Relaxed structures: AgCd2InS4

In AgCd2InS4, every Ag atom was replaced by Na or Cu. Each began in the structure of AgCd2InS4, and the atoms and the lattice relaxed within its symmetry.

AgCd2InS4 (Cm), relaxed in LDA (VASP):
{"group": "Cm", "cell": {"a": 14.884, "b": 4.061, "c": 7.029, "beta": 117.21}, "sites": [["Ag", "2a", 0.001, 0, 0.9952], ["Cd", "2a", 0.2463, 0, 0.5711], ["Cd", "2a", 0.2535, 0.5, 0.0959], ["In", "2a", 0.4963, 0, 0.5192], ["S", "2a", 0.1839, 0.5, 0.6914], ["S", "2a", 0.1866, 0, 0.1828], ["S", "2a", 0.4334, 0, 0.7804], ["S", "2a", 0.4456, 0.5, 0.2833]]}

AgCd2InS4 (Cm), relaxed in N12 (VASP):
{"group": "Cm", "cell": {"a": 15.049, "b": 4.097, "c": 7.146, "beta": 117.28}, "sites": [["Ag", "2a", 0.0018, 0, 0.996], ["Cd", "2a", 0.2475, 0, 0.5733], ["Cd", "2a", 0.2511, 0.5, 0.0939], ["In", "2a", 0.4964, 0, 0.5168], ["S", "2a", 0.1825, 0.5, 0.6903], ["S", "2a", 0.189, 0, 0.1884], ["S", "2a", 0.434, 0, 0.7729], ["S", "2a", 0.4445, 0.5, 0.2878]]}

AgCd2InS4 (Cm), relaxed in SCAN (GPAW):
{"group": "Cm", "cell": {"a": 15.092, "b": 4.118, "c": 7.164, "beta": 117.02}, "sites": [["Ag", "2a", 0.0032, 0, 0.9956], ["Cd", "2a", 0.2451, 0, 0.5699], ["Cd", "2a", 0.2534, 0.5, 0.0937], ["In", "2a", 0.4956, 0, 0.5197], ["S", "2a", 0.182, 0.5, 0.6901], ["S", "2a", 0.19, 0, 0.1864], ["S", "2a", 0.4315, 0, 0.7744], ["S", "2a", 0.4459, 0.5, 0.2895]]}

AgCd2InS4 (Cm), relaxed in PBEsol+D3(BJ) (SIESTA):
{"group": "Cm", "cell": {"a": 14.74, "b": 4.072, "c": 6.994, "beta": 116.38}, "sites": [["Ag", "2a", 0.0045, 0, 0.9851], ["Cd", "2a", 0.2377, 0, 0.5612], ["Cd", "2a", 0.2612, 0.5, 0.0999], ["In", "2a", 0.4933, 0, 0.5269], ["S", "2a", 0.1826, 0.5, 0.6945], ["S", "2a", 0.19, 0, 0.1785], ["S", "2a", 0.425, 0, 0.7844], ["S", "2a", 0.4524, 0.5, 0.2889]]}

NaCd2InS4 (Cm), relaxed in LDA (VASP):
{"group": "Cm", "cell": {"a": 15.034, "b": 4.076, "c": 7.252, "beta": 117.4}, "sites": [["Cd", "2a", 0.2449, 0, 0.9093], ["Cd", "2a", 0.2578, 0.5, 0.4378], ["In", "2a", 0.0047, 0.5, 0.4763], ["Na", "2a", 0.498, 0.5, 0.9975], ["S", "2a", 0.0535, 0, 0.7012], ["S", "2a", 0.0731, 0.5, 0.2385], ["S", "2a", 0.3042, 0.5, 0.8112], ["S", "2a", 0.317, 0, 0.3087]]}

CuCd2InS4 (Cm), relaxed in PBEsol (GPAW):
{"group": "Cm", "cell": {"a": 14.826, "b": 3.999, "c": 6.902, "beta": 117.66}, "sites": [["Cd", "2a", 0.2493, 0.5, 0.3982], ["Cd", "2a", 0.255, 0, 0.9302], ["Cu", "2a", 0.4979, 0.5, 0.0032], ["In", "2a", 0.4974, 0, 0.4805], ["S", "2a", 0.1733, 0, 0.1705], ["S", "2a", 0.186, 0.5, 0.6807], ["S", "2a", 0.4429, 0.5, 0.6256], ["S", "2a", 0.4448, 0, 0.085]]}

CuCd2InS4 (Cm), relaxed in LDA (VASP):
{"group": "Cm", "cell": {"a": 14.709, "b": 3.961, "c": 6.837, "beta": 117.56}, "sites": [["Cd", "2a", 0.2495, 0.5, 0.3982], ["Cd", "2a", 0.2557, 0, 0.9313], ["Cu", "2a", 0.4978, 0.5, 0.0025], ["In", "2a", 0.4974, 0, 0.4806], ["S", "2a", 0.172, 0, 0.1691], ["S", "2a", 0.186, 0.5, 0.6809], ["S", "2a", 0.4428, 0.5, 0.6272], ["S", "2a", 0.4455, 0, 0.0841]]}

CuCd2InS4 (Cm), relaxed in N12 (VASP):
{"group": "Cm", "cell": {"a": 14.855, "b": 4.009, "c": 6.925, "beta": 117.78}, "sites": [["Cd", "2a", 0.248, 0.5, 0.0984], ["Cd", "2a", 0.2548, 0, 0.5807], ["Cu", "2a", 0.4989, 0.5, 0.9921], ["In", "2a", 0.4975, 0, 0.514], ["S", "2a", 0.1747, 0, 0.1787], ["S", "2a", 0.1848, 0.5, 0.6901], ["S", "2a", 0.4433, 0.5, 0.2661], ["S", "2a", 0.4447, 0, 0.7995]]}

CuCd2InS4 (Cm), relaxed in SCAN (GPAW):
{"group": "Cm", "cell": {"a": 14.924, "b": 4.022, "c": 6.939, "beta": 117.69}, "sites": [["Cd", "2a", 0.2489, 0.5, 0.398], ["Cd", "2a", 0.2551, 0, 0.9307], ["Cu", "2a", 0.4981, 0.5, 0.0041], ["In", "2a", 0.4978, 0, 0.4806], ["S", "2a", 0.1737, 0, 0.1709], ["S", "2a", 0.1852, 0.5, 0.68], ["S", "2a", 0.4433, 0.5, 0.6224], ["S", "2a", 0.4446, 0, 0.0874]]}

CuCd2InS4 (Cm), relaxed in PBEsol+D3(BJ) (SIESTA):
{"group": "Cm", "cell": {"a": 14.664, "b": 3.972, "c": 6.835, "beta": 117.6}, "sites": [["Cd", "2a", 0.2519, 0.5, 0.3998], ["Cd", "2a", 0.2529, 0, 0.9305], ["Cu", "2a", 0.4971, 0.5, 0.0047], ["In", "2a", 0.4971, 0, 0.476], ["S", "2a", 0.1725, 0, 0.174], ["S", "2a", 0.1874, 0.5, 0.6815], ["S", "2a", 0.4431, 0, 0.0776], ["S", "2a", 0.4447, 0.5, 0.6297]]}

NaCd2InS4 (Cm), held on the lattice of AgCd2InS4, relaxed in r2SCAN (VASP):
{"group": "Cm", "cell": {"a": 15.148, "b": 4.133, "c": 7.199, "beta": 117.09}, "sites": [["Cd", "2a", 0.2412, 0, 0.5621], ["Cd", "2a", 0.257, 0.5, 0.0913], ["In", "2a", 0.4942, 0, 0.5249], ["Na", "2a", 0.0039, 0, 0.0021], ["S", "2a", 0.1802, 0.5, 0.6868], ["S", "2a", 0.1961, 0, 0.1847], ["S", "2a", 0.4261, 0, 0.7661], ["S", "2a", 0.4479, 0.5, 0.3014]]}

NaCd2InS4 (Cm), held on the lattice of AgCd2InS4, relaxed in PBEsol (GPAW):
{"group": "Cm", "cell": {"a": 14.995, "b": 4.095, "c": 7.099, "beta": 117.2}, "sites": [["Cd", "2a", 0.2408, 0, 0.9106], ["Cd", "2a", 0.2615, 0.5, 0.4421], ["In", "2a", 0.0069, 0.5, 0.4714], ["Na", "2a", 0.4942, 0.5, 0.9956], ["S", "2a", 0.0514, 0, 0.6972], ["S", "2a", 0.0771, 0.5, 0.2309], ["S", "2a", 0.3016, 0.5, 0.8179], ["S", "2a", 0.3199, 0, 0.3149]]}

NaCd2InS4 (Cm), held on the lattice of AgCd2InS4, relaxed in LDA (VASP):
{"group": "Cm", "cell": {"a": 14.884, "b": 4.061, "c": 7.029, "beta": 117.21}, "sites": [["Cd", "2a", 0.2384, 0, 0.5567], ["Cd", "2a", 0.2601, 0.5, 0.0905], ["In", "2a", 0.4939, 0, 0.5305], ["Na", "2a", 0.0048, 0, 0.0037], ["S", "2a", 0.1809, 0.5, 0.6856], ["S", "2a", 0.1964, 0, 0.1786], ["S", "2a", 0.423, 0, 0.7711], ["S", "2a", 0.4492, 0.5, 0.3028]]}
